Relaxed structures: MgZnO2

Biaxial strain was applied to MgZnO2 in the (0001) plane. Positive strain is tensile. The atoms and the rest of the lattice relaxed, so that the only stress is the imposed one.

MgZnO2 (P3m1), +0.5% biaxial strain in the (0001) plane, relaxed in PBEsol (VASP):
{"group": "P3m1", "cell": {"a": 3.284, "c": 5.1}, "sites": [["Mg", "1a", 0, 0, 0.9919], ["O", "1a", 0, 0, 0.3826], ["O", "1b", "1/3", "2/3", 0.8875], ["Zn", "1b", "1/3", "2/3", 0.4986]]}
